Relaxed structures: Ti2O3

In Ti2O3, every Ti atom was replaced by Sc or In. Each began in the structure of Ti2O3, and the atoms and the lattice relaxed within its symmetry.

In2O3 (R-3c), held on the lattice of Ti2O3, relaxed in PBEsol (VASP):
{"group": "R-3c", "cell": {"a": 5.045, "c": 13.887}, "sites": [["In", "12c", 0, 0, 0.1411], ["O", "18e", 0, 0.291, 0.25]]}
